Relaxed structures: ZrO2

The amount of Y in ZrO2 was varied, by putting it in place of one Zr atom (site 2 of 2) in cells of 36, 24 and 12 atoms. In each cell the atoms and the lattice relaxed.

ZrO2 (C2/m), relaxed in PBE (VASP):
{"group": "C2/m", "cell": {"a": 13.329, "b": 4.007, "c": 7.101, "beta": 107.13}, "sites": [["O", "4i", 0.0587, 0, 0.8773], ["O", "4i", 0.1295, 0, 0.504], ["O", "4i", 0.1441, 0.5, 0.2105], ["O", "4i", 0.2392, 0.5, 0.8527], ["Zr", "4i", 0.101, 0, 0.2117], ["Zr", "4i", 0.1924, 0, 0.7867]]}

Y substituting for Zr (site 2 of 2) in ZrO2 (C2/m), 8.33% Y, spin-polarized, relaxed in PBE (VASP):
36
Lattice="-2.0865 -4.0127 6.7882 4.6343 2.039 6.8239 -6.7049 6.034 -0.0028" pbc="T T T"
Zr -5.795 5.984 1.285
O -5.246 4.018 1.464
Zr -3.036 4.016 1.477
O 0.702 0.357 3.227
O -2.75 -0.012 3.357
O -2.808 4.027 3.393
Zr -5.708 2.017 5.349
Zr -3.008 -0.007 5.356
Y 0.931 0.03 5.36
O -3.549 2.003 5.358
Zr -2.975 4.043 5.387
O -3.467 6.049 5.375
O -5.274 0.004 5.815
O -5.199 3.973 5.837
O -7.741 2.088 5.899
O 1.491 2.101 5.856
O -1.02 4.042 6.004
O -1.137 -0.07 6.051
O 3.575 1.971 7.616
O -3.166 0.046 7.691
O -3.107 4.016 7.676
O 1.082 -0.004 7.848
O -5.621 2.013 7.777
O 1.104 4.047 7.863
O -0.585 2.025 8.244
Zr -5.081 4.027 8.228
O -0.633 -2.013 8.264
Zr -1.21 0.06 8.255
Zr 1.611 2.017 8.261
Zr -1.153 4.028 8.266
O -4.869 4.043 10.146
O -1.386 0.002 10.247
O -1.348 4.049 10.249
Zr 1.616 -1.983 12.141
Zr -1.123 0.036 12.176
O 1.052 0.042 12.168

Y substituting for Zr (site 2 of 2) in ZrO2 (C2/m), 12.5% Y, spin-polarized, relaxed in PBE (VASP):
24
Lattice="6.7433 2.0311 0.037 0.0154 8.0729 0.0424 -2.0746 4.0684 6.837" pbc="T T T"
O 5.703 10.037 0.887
O 5.669 6.066 0.972
O 3.178 4.015 1.094
O 3.198 8.076 1.057
Zr 0.941 8.034 1.332
O 1.477 2.001 1.501
Zr 0.881 4.06 1.491
Zr 3.695 6.046 1.492
O 1.47 6.057 1.495
Zr 3.752 10.08 1.533
O 0.727 8.383 3.29
O 3.911 6.099 3.413
O 3.995 10.08 3.447
O 0.74 4.03 3.479
Zr 1.035 4.073 5.41
Zr 3.745 6.098 5.4
Y 0.952 8.119 5.439
O 3.221 12.137 5.42
O 3.248 8.099 5.459
Zr 3.744 10.106 5.466
O 1.525 6.028 5.879
O -1.011 4.101 5.957
O 1.533 10.187 5.959
O -1.12 8.059 6.125

Y substituting for Zr (site 2 of 2) in ZrO2 (C2/m), 25% Y, spin-polarized, relaxed in PBE (VASP):
12
Lattice="0 -4.0744 0 -6.8127 2.0372 -0.0998 2.0303 0 -6.8389" pbc="T T T"
O 0.944 0 -5.97
O -1.563 -2.037 -5.774
Zr -3.873 -2.037 -5.546
O -3.299 0 -5.51
Zr -1.046 0 -5.459
O -4.062 -2.037 -3.605
O -0.876 0 -3.471
O -1.362 -2.037 -1.553
Y -3.715 -2.037 -1.503
Zr -0.925 0 -1.431
O -5.827 -2.037 -0.897
O -3.09 0 -0.913
